K2SrMn2F8 (R-3m)

The starting structure is that of K2SrBe2F8 (R-3m), with Be replaced by Mn.

VASP relaxed the atoms and the lattice in PBE+U, with PBE PAW potentials (F, K_sv, Mn_pv, Sr_sv), a 520 eV cutoff, Gaussian smearing of 0.05 eV, U = 3.9 eV on Mn d and 5×5×5 k-points along the computed cell's own vectors. r2SCAN was run once at that geometry, with no U, from the same starting spins. The spins are collinear and spin–orbit coupling is left out, so no moment has an orbital part. An atom's moment is the part within a sphere round it, so the atoms' moments needn't add up to the cell's. In a test, such moments on V to Ni lay typically 0.2 to 0.4 μB from measured ordered moments. In a test, a search of spin orders like the one below ended with antiparallel spins for three in four known antiferromagnets, and with parallel ones for seven in eight ferromagnets.

Computing times, on virtual CPUs of a shared Intel Xeon server
Method | k-points | Work | Runs | Total CPU time
PBE+U (VASP) | 5×5×5 | 1 cell of 13 atoms, relaxed | 7 | 3.5 h
r2SCAN (VASP) | 5×5×5 | 1 cell of 13 atoms, fixed geometry | 1 | 52 min
A total includes any relaxation, mostly from another method's geometry, and further runs for band edges, spin states, other properties or references, whose cells and meshes can differ.

A machine-learned potential finds that the relaxed structure, once disturbed, distorts and gains about 64 meV per atom or more. The PBE+U formation energy is against the pure elements, each relaxed by the same method but with no U on Mn. It includes the fitted corrections of Wang et al. (2021) that the Materials Project uses: −0.462 eV for each F and −1.668 eV for each Mn. In a test on known compounds, such values lay typically 0.05 eV per atom from measured enthalpies, and over 0.18 in one case of ten. It doesn't show whether the crystal is stable against other compounds.

The crystal is trigonal (R-3m). Its 13-atom cell in fractional coordinates:
a, b, c = 6.392, 6.392, 7.829 Å; α, β, γ = 90°, 114.09°, 120°
F 0.9771 0.7549 0.732
F 0.5097 0.7549 0.732
F 0.9771 0.2222 0.732
F 0.6097 0.3048 0.9145
F 0.3903 0.6952 0.0855
F 0.4903 0.2451 0.268
F 0.0229 0.7778 0.268
F 0.0229 0.2451 0.268
K 0.375 0.1875 0.5626
K 0.625 0.8125 0.4374
Mn 0.2004 0.6002 0.8006
Mn 0.7996 0.3998 0.1994
Sr 0 0 0

Spin moments in μB, in the same order of atoms:
PBE+U: 0.03 0.03 0.03 −0.04 0.04 −0.03 −0.03 −0.03 0.00 0.00 4.62 −4.62 0.00
r2SCAN: 0.04 0.04 0.04 −0.06 0.06 −0.04 −0.04 −0.04 0.00 0.00 4.54 −4.54 0.00

Property | Method and value
Net spin moment of the 13-atom cell | PBE+U gives 0.00 μB, r2SCAN gives 0.00 μB
Formation energy | PBE+U gives −3.164 eV/atom
Volume | PBE+U gives 18.79 Å³ per atom

In PBE+U the state given has antiparallel spins that cancel, and a gap at the computed k-points. Its spins started with sizes of 5 μB on Mn. The crystal was first relaxed from a start with parallel spins, and two other patterns of signs were then tried at that geometry. The lower lay 1 meV per atom of Mn below the first state, so it was relaxed in its turn and is the one given. The first had parallel spins, with a net moment of 10.00 μB for this cell. So small a difference leaves the true order open. The relaxation kept the symmetry of the atoms and their starting spins. Any distortions of under 0.02 Å were then averaged out.